Relaxed structures: Re3Ni

The outermost plane of Ni on both faces of a (0001) film of Re3Ni was replaced by Co, Pd or Pt. The film has 16 atoms in its cell. They relaxed, at the in-plane lattice that an earlier step gave it.

A (0001) film of Re3Ni, about 9 Å thick, relaxed in PBE (VASP):
16
Lattice="5.4068 0 0 -2.7034 4.6824 0 0 0 19.5517" pbc="T T F"
Ni 0 3.122 6.528
Re 1.308 0.755 6.571
Re 4.099 0.755 6.571
Re 2.703 3.172 6.571
Re 0 1.548 8.633
Re -1.363 3.908 8.633
Re 1.363 3.908 8.633
Ni 2.703 1.561 8.736
Ni 0 3.122 10.815
Re 1.341 0.774 10.919
Re 4.066 0.774 10.919
Re 2.703 3.134 10.919
Re 0 1.511 12.981
Ni 2.703 1.561 13.024
Re -1.395 3.927 12.981
Re 1.395 3.927 12.981

A (0001) film of Re3Ni, about 9 Å thick, relaxed in PW91 (SIESTA):
16
Lattice="5.4068 0 0 -2.7034 4.6824 0 0 0 19.5517" pbc="T T F"
Ni 0 3.122 6.533
Re 1.315 0.759 6.568
Re 4.092 0.759 6.568
Re 2.703 3.164 6.568
Re 0 1.553 8.637
Re -1.359 3.906 8.637
Re 1.359 3.906 8.637
Ni 2.703 1.561 8.732
Ni 0 3.122 10.819
Re 1.345 0.776 10.915
Re 4.062 0.776 10.915
Re 2.703 3.13 10.915
Re 0 1.518 12.984
Ni 2.703 1.561 13.019
Re -1.389 3.923 12.984
Re 1.389 3.923 12.984

A (0001) film of Re3Ni, about 9 Å thick, with Co for the outermost Ni, spin-polarized, relaxed in PBE (VASP):
16
Lattice="5.4068 0 0 -2.7034 4.6824 0 0 0 19.4955" pbc="T T F"
Re 1.324 0.764 6.536
Re 4.083 0.764 6.536
Re 2.703 3.154 6.536
Co 0 3.122 6.561
Re 0 1.549 8.601
Re -1.362 3.908 8.601
Re 1.362 3.908 8.601
Ni 2.703 1.561 8.699
Ni 0 3.122 10.797
Re 1.342 0.775 10.894
Re 4.065 0.775 10.894
Re 2.703 3.133 10.894
Co 2.703 1.561 12.935
Re 0 1.529 12.959
Re -1.38 3.918 12.959
Re 1.38 3.918 12.959

A (0001) film of Re3Ni, about 9 Å thick, with Co for the outermost Ni, spin-polarized, relaxed in PW91 (SIESTA):
16
Lattice="5.4068 0 0 -2.7034 4.6824 0 0 0 19.4955" pbc="T T F"
Re 1.329 0.767 6.534
Re 4.078 0.767 6.534
Co 0 3.122 6.547
Re 2.703 3.148 6.534
Re 0 1.554 8.604
Re -1.357 3.905 8.604
Re 1.357 3.905 8.604
Ni 2.703 1.561 8.693
Ni 0 3.122 10.803
Re 1.346 0.777 10.891
Re 4.061 0.777 10.891
Re 2.703 3.128 10.891
Co 2.703 1.561 12.949
Re 0 1.535 12.962
Re -1.374 3.915 12.962
Re 1.374 3.915 12.962

A (0001) film of Re3Ni, about 9 Å thick, with Pd for the outermost Ni, relaxed in PBE (VASP):
16
Lattice="5.4068 0 0 -2.7034 4.6824 0 0 0 19.4955" pbc="T T F"
Pd 0 3.122 6.315
Re 1.307 0.755 6.54
Re 4.1 0.755 6.54
Re 2.703 3.173 6.54
Re 0 1.541 8.608
Re -1.369 3.912 8.608
Re 1.369 3.912 8.608
Ni 2.703 1.561 8.704
Ni 0 3.122 10.791
Re 1.335 0.771 10.888
Re 4.072 0.771 10.888
Re 2.703 3.141 10.888
Re 0 1.509 12.956
Re -1.396 3.928 12.956
Re 1.396 3.928 12.956
Pd 2.703 1.561 13.181

A (0001) film of Re3Ni, about 9 Å thick, with Pd for the outermost Ni, relaxed in PW91 (SIESTA):
16
Lattice="5.4068 0 0 -2.7034 4.6824 0 0 0 19.4955" pbc="T T F"
Pd 0 3.122 6.299
Re 1.313 0.758 6.539
Re 4.094 0.758 6.539
Re 2.703 3.166 6.539
Re 0 1.548 8.613
Re -1.362 3.908 8.613
Re 1.362 3.908 8.613
Ni 2.703 1.561 8.699
Ni 0 3.122 10.796
Re 1.341 0.774 10.882
Re 4.066 0.774 10.882
Re 2.703 3.134 10.882
Re 0 1.516 12.956
Re -1.39 3.924 12.956
Re 1.39 3.924 12.956
Pd 2.703 1.561 13.197

A (0001) film of Re3Ni, about 9 Å thick, with Pt for the outermost Ni, relaxed in PBE (VASP):
16
Lattice="5.4068 0 0 -2.7034 4.6824 0 0 0 19.4955" pbc="T T F"
Pt 0 3.122 6.361
Re 1.312 0.758 6.531
Re 4.095 0.758 6.531
Re 2.703 3.167 6.531
Re 0 1.534 8.611
Re -1.375 3.915 8.611
Re 1.375 3.915 8.611
Ni 2.703 1.561 8.696
Ni 0 3.122 10.799
Re 1.329 0.767 10.885
Re 4.078 0.767 10.885
Re 2.703 3.148 10.885
Re 0 1.515 12.965
Re -1.391 3.925 12.965
Re 1.391 3.925 12.965
Pt 2.703 1.561 13.134

A (0001) film of Re3Ni, about 9 Å thick, with Pt for the outermost Ni, relaxed in PW91 (SIESTA):
16
Lattice="5.4068 0 0 -2.7034 4.6824 0 0 0 19.4955" pbc="T T F"
Pt 0 3.122 6.348
Re 1.318 0.761 6.53
Re 4.089 0.761 6.53
Re 2.703 3.161 6.53
Re 0 1.541 8.616
Re -1.369 3.912 8.616
Re 1.369 3.912 8.616
Ni 2.703 1.561 8.69
Ni 0 3.122 10.805
Re 1.334 0.77 10.88
Re 4.072 0.77 10.88
Re 2.703 3.142 10.88
Re 0 1.521 12.965
Re -1.386 3.922 12.965
Re 1.386 3.922 12.965
Pt 2.703 1.561 13.148
